Relaxed structures: WSeTe

In a sheet of WSeTe, one W atom in 12 was replaced by Nb, In or Sb. All runs used one cell of 36 atoms, in which the atoms and the in-plane lattice relaxed.

Nb substituting for W in a sheet of WSeTe, 1 in 12, relaxed in PBEsol:
36
Lattice="0 11.7492 0 -10.1751 -5.8746 0 0 0 16.5313" pbc="T T F"
Te -6.792 -1.963 6.531
Te -3.399 -1.962 6.52
Te -8.48 0.987 6.52
Te -5.094 0.974 6.52
Te -1.716 0.968 6.509
Te -6.776 3.913 6.52
Te -3.383 3.911 6.531
Te 0 3.939 6.509
Te -8.459 6.842 6.509
Te -5.081 6.849 6.52
Te -1.695 6.862 6.52
Te 0 9.801 6.531
W -8.481 -0.959 8.388
W -5.092 -0.981 8.386
W -1.714 -0.987 8.388
W -3.408 1.947 8.388
W -6.783 1.958 8.386
Nb 0 1.958 8.404
W -8.461 4.887 8.388
W -5.083 4.893 8.386
W -1.694 4.915 8.388
W -6.767 7.821 8.388
W -3.392 7.833 8.386
W 0 7.838 8.386
Se -6.789 -1.962 10
Se -3.402 -1.965 10.009
Se -8.478 0.991 10.009
Se -5.099 0.974 10.009
Se -1.737 0.955 10.031
Se -6.773 3.909 10.009
Se -3.386 3.913 10
Se 0 3.964 10.031
Se -8.438 6.83 10.031
Se -5.077 6.848 10.009
Se -1.697 6.866 10.009
Se 0 9.798 10

In substituting for W in a sheet of WSeTe, 1 in 12, spin-polarized, relaxed in PBEsol:
36
Lattice="0 11.8745 0 -10.2836 -5.9373 0 0 0 16.5313" pbc="T T F"
Te -3.48 -1.996 6.442
Te -8.581 1.043 6.442
Te -5.183 0.953 6.442
Te -6.803 3.941 6.442
Te -5.101 6.89 6.442
Te -1.702 6.981 6.442
Te -6.908 -2.009 6.541
Te -3.376 3.928 6.541
Te 0 9.956 6.541
Te -1.775 0.955 6.641
Te 0 4.028 6.641
Te -8.509 6.892 6.641
W -5.161 -1 8.338
W -6.856 1.979 8.323
W -5.123 4.937 8.338
W -3.428 7.916 8.323
W 0 7.938 8.338
W -8.52 -0.8 8.383
W -3.617 1.927 8.383
W -8.43 4.81 8.383
W -1.763 5.137 8.383
W -6.667 7.864 8.383
W -1.854 10.747 8.383
In 0 1.979 8.89
Se -6.881 -1.994 9.935
Se -3.403 3.944 9.935
Se 0 9.925 9.935
Se -5.257 0.935 9.992
Se -8.559 1.117 9.992
Se -6.751 3.885 9.992
Se -5.026 6.872 9.992
Se -1.724 7.054 9.992
Se -3.533 9.823 9.992
Se -2.028 0.808 10.083
Se 0 4.32 10.083
Se -8.256 6.746 10.083

Sb substituting for W in a sheet of WSeTe, 1 in 12, spin-polarized, relaxed in PBEsol:
36
Lattice="0 11.9391 0 -10.3396 -5.9696 0 0 0 16.5313" pbc="T T F"
Te -3.52 -2.021 6.477
Te -5.233 0.947 6.477
Te -8.626 1.074 6.477
Te -6.819 3.949 6.477
Te -5.106 6.916 6.477
Te -1.713 7.044 6.477
Te -6.949 -2.022 6.568
Te -1.869 0.911 6.602
Te -3.391 3.947 6.568
Te 0 4.148 6.602
Te -8.47 6.88 6.602
Te 0 10.014 6.568
W -5.204 -1.015 8.361
W -8.588 -0.818 8.395
W -3.614 1.926 8.395
W -6.893 1.99 8.355
W -8.477 4.862 8.395
W -5.135 4.955 8.361
W -1.751 5.152 8.395
W -6.726 7.895 8.395
W -3.447 7.959 8.355
W 0 7.999 8.361
W -1.862 10.832 8.395
Sb 0 1.99 8.601
Se -6.921 -2.006 9.945
Se -3.418 3.963 9.945
Se 0 9.982 9.945
Se -1.989 0.842 10.028
Se -5.28 0.938 10
Se -8.611 1.119 10
Se -6.789 3.913 10
Se 0 4.287 10.028
Se -8.351 6.811 10.028
Se -5.06 6.907 10
Se -1.729 7.088 10
Se -3.551 9.883 10
